Crystal record: Sn2BiNbO6 (P4/mmm)

The starting structure is that of PbTiO3 (Pmmm), with Ti replaced by equal parts of Bi and Nb and Pb replaced by Sn in one ordered arrangement.

How was it computed?
PBE: plane-wave DFT (VASP), gave the structure
MACE-MPA-0: machine-learned potential, relaxed for itself

Computing times, on virtual CPUs of a shared server
Method | k-points | One run
PBE (VASP) | 8×8×4 | 2 min on 2 CPUs
SCAN (VASP) | 8×8×4 | 2 min on 4 CPUs
MACE-MPA-0 | n/a | under 1 s on 1 CPU
One run is the wall time to compute the 10-atom cell from scratch, at fixed geometry with those k-points, plus any analysis of its bands, orbitals and charges, which differs between methods.

A machine-learned potential finds that this structure, once disturbed, distorts and gains at least 352 meV per atom. The density of states is a broadened average over interpolated bands, and can be 20% or more from the value at the Fermi level itself.

Where are the atoms?
The crystal is tetragonal, P4/mmm (No. 123), with a = 4.259 Å, c = 8.485 Å. Its sites are O 2h (1/2, 1/2, 0.273), 2f (0, 1/2, 0), 2e (0, 1/2, 1/2); Nb 1d (1/2, 1/2, 1/2); Sn 2g (0, 0, 0.252); Bi 1c (1/2, 1/2, 0).

What is known of its stability?
At 0 K, MACE-MPA-0 finds it unstable, with imaginary vibration at the zone centre (down to 221i cm⁻¹).

What does the calculation predict?
Method | Formation energy (eV/atom) | Volume per atom (Å³) | Density of states at E_F (states/eV per atom)
PBE | −1.347 | 15.39 | 0.23
MACE-MPA-0 | −1.480 | 15.45 | n/a

It has no band gap in PBE, and the states at the Fermi level are mainly O p, Sn p and Nb d.